Computed properties of GeSn4S5 (I4/mmm)

This crystal was built from PbSn4Te5 (I4/mmm) by replacing Te by S, then replacing Pb by Ge.

Method
Structure relaxed by PBEsol in the program VASP. Relaxed separately: the machine-learned potential SevenNet-l3i5.

Computing times, on virtual CPUs of a shared server
Method | k-points | One run
PBEsol (VASP) | 7×7×7 | 3.2 min on 2 CPUs
SevenNet-l3i5 | n/a | under 1 s on 1 CPU
One run is the wall time to compute the 10-atom cell from scratch, at fixed geometry with those k-points, plus any analysis of its bands, orbitals and charges, which differs between methods.

A machine-learned potential finds that this structure, once disturbed, distorts and gains at least 30 meV per atom. The formation energy's elemental references include the S8 molecule.

Structure
The crystal is tetragonal (I4/mmm). Its primitive cell in extended XYZ format, in Å:
10
Lattice="0 -4.0101 0 -4.0101 0 0 2.0051 -2.0051 -14.2159" pbc="T T T"
Sn -2.005 -2.005 -2.75
Sn 0 -4.01 -5.687
Sn -2.005 -2.005 -8.529
Sn 0 -4.01 -11.466
S -2.005 -2.005 -11.56
S -2.005 -2.005 0
S 0 -4.01 -2.656
S -2.005 -2.005 -5.754
S 0 -4.01 -8.462
Ge 0 0 0

Sn has 6 S at 2.75 to 3.03 Å; Ge has 6 S at 2.66 to 2.84 Å.

Stability
At 0 K, SevenNet-l3i5 finds it unstable, with imaginary vibration at the zone centre (down to 115i cm⁻¹).

Properties
Method | Formation energy (eV/atom) | Volume per atom (Å³)
PBEsol | −0.405 | 22.86
SevenNet-l3i5 | −0.361 | 24.13